Relaxed structures: InGaN2

In InGaN2, every N atom was replaced by P, As or Sb. Each began in the structure of InGaN2, and the atoms and the lattice relaxed within its symmetry.

InGaP2 (Pmn21), relaxed in LDA (Quantum ESPRESSO):
{"group": "Pmn2_1", "cell": {"a": 3.944, "b": 6.879, "c": 6.488}, "sites": [["Ga", "2a", 0, 0.4222, 0.5], ["In", "2a", 0, 0.0898, 0.0001], ["P", "2a", 0, 0.1019, 0.615], ["P", "2a", 0, 0.4332, 0.1349]]}

InGaP2 (Pmn21), relaxed in PBEsol (SIESTA):
{"group": "Pmn2_1", "cell": {"a": 4.008, "b": 6.986, "c": 6.591}, "sites": [["Ga", "2a", 0, 0.4221, 0.5001], ["In", "2a", 0, 0.0895, 0.0001], ["P", "2a", 0, 0.1013, 0.6151], ["P", "2a", 0, 0.4329, 0.1347]]}

InGaAs2 (Pmn21), relaxed in LDA (Quantum ESPRESSO):
{"group": "Pmn2_1", "cell": {"a": 4.094, "b": 7.135, "c": 6.739}, "sites": [["As", "2a", 0, 0.1008, 0.6157], ["As", "2a", 0, 0.4325, 0.1344], ["Ga", "2a", 0, 0.4219, 0.4997], ["In", "2a", 0, 0.0897, 0.0002]]}

InGaAs2 (Pmn21), relaxed in PBEsol (SIESTA):
{"group": "Pmn2_1", "cell": {"a": 4.167, "b": 7.263, "c": 6.851}, "sites": [["As", "2a", 0, 0.1005, 0.6157], ["As", "2a", 0, 0.4319, 0.1341], ["Ga", "2a", 0, 0.4219, 0.5], ["In", "2a", 0, 0.0892, 0.0002]]}

InGaSb2 (Pmn21), relaxed in LDA (Quantum ESPRESSO):
{"group": "Pmn2_1", "cell": {"a": 4.396, "b": 7.649, "c": 7.239}, "sites": [["Ga", "2a", 0, 0.4227, 0.4999], ["In", "2a", 0, 0.0886, 0.9997], ["Sb", "2a", 0, 0.0995, 0.6165], ["Sb", "2a", 0, 0.4301, 0.1339]]}

InGaSb2 (Pmn21), relaxed in PBEsol (SIESTA):
{"group": "Pmn2_1", "cell": {"a": 4.471, "b": 7.788, "c": 7.356}, "sites": [["Ga", "2a", 0, 0.4223, 0.5001], ["In", "2a", 0, 0.0886, 0.9997], ["Sb", "2a", 0, 0.099, 0.6165], ["Sb", "2a", 0, 0.4299, 0.1337]]}
